Orthorhombic PtAsTe from first principles

This crystal was modelled from PtSbTe (Pmn21) by replacing Sb by As.

We optimised the atoms and lattice with plane-wave r2SCAN in our DFT code, keeping the symmetry. For comparison we relaxed it with the hybrid HISS (our DFT code), PBEsol (our DFT code) and the machine-learned potential MACE-MPA-0.

Computing times, on virtual CPUs of a shared AMD EPYC server
Method | k-points | One run
r2SCAN (our DFT code) | 9×7×6 | 2.7 min on 1 CPU
PBEsol (our DFT code) | 9×7×6 | 87 s on 1 CPU
r2SCAN+SOC (our DFT code) | 9×7×6 | 3.9 min on 2 CPUs
HISS (our DFT code) | 7×6×5 | 3.7 min on 4 CPUs
MACE-MPA-0 | n/a | under 1 s on 1 CPU
One run is the wall time to compute the 6-atom cell from scratch, at fixed geometry with those k-points, plus any analysis of its bands, orbitals and charges, which differs between methods.

HISS tends to make a metal's bands too wide and its moments too large, so a GGA is often nearer to measurement. HISS is a doubly range-separated hybrid on PBE, with exact exchange only at middle range. The density of states is a broadened average over interpolated bands, and can be 20% or more from the value at the Fermi level itself.

The crystal is orthorhombic (Pmn21). Its primitive cell in POSCAR format:
PtAsTe
1.0
4.0528 0 0
0 5.2306 0
0 0 6.3274
As Te Pt
2 2 2
Direct
0 0.0339 0.3725
0.5 0.9661 0.8725
0 0.4561 0.6226
0.5 0.5439 0.1226
0 0.2217 0.0031
0.5 0.7783 0.5031

At 0 K, r2SCAN finds no imaginary vibration at the zone centre.

Property | r2SCAN | HISS | PBEsol | MACE-MPA-0
Formation energy (eV/atom) | −0.363 | n/a | −0.344 | −0.401
Volume per atom (Å³) | 22.36 | 21.80 | 21.89 | 22.51
Bulk modulus (GPa) | n/a | n/a | 118 | 98
Density of states at E_F (states/eV per atom) | 0.50 | 0.42 | 0.51 | n/a
Shear modulus (GPa) | n/a | n/a | 33 | 40
Debye temperature from elasticity (K) | n/a | n/a | 217 | 240
Highest phonon at Γ (cm⁻¹) | 225 | n/a | 228 | 203

It has no band gap in r2SCAN. It has none in HISS either. BLYP in the program VASP disagrees on the volume per atom, giving 24.48 Å³.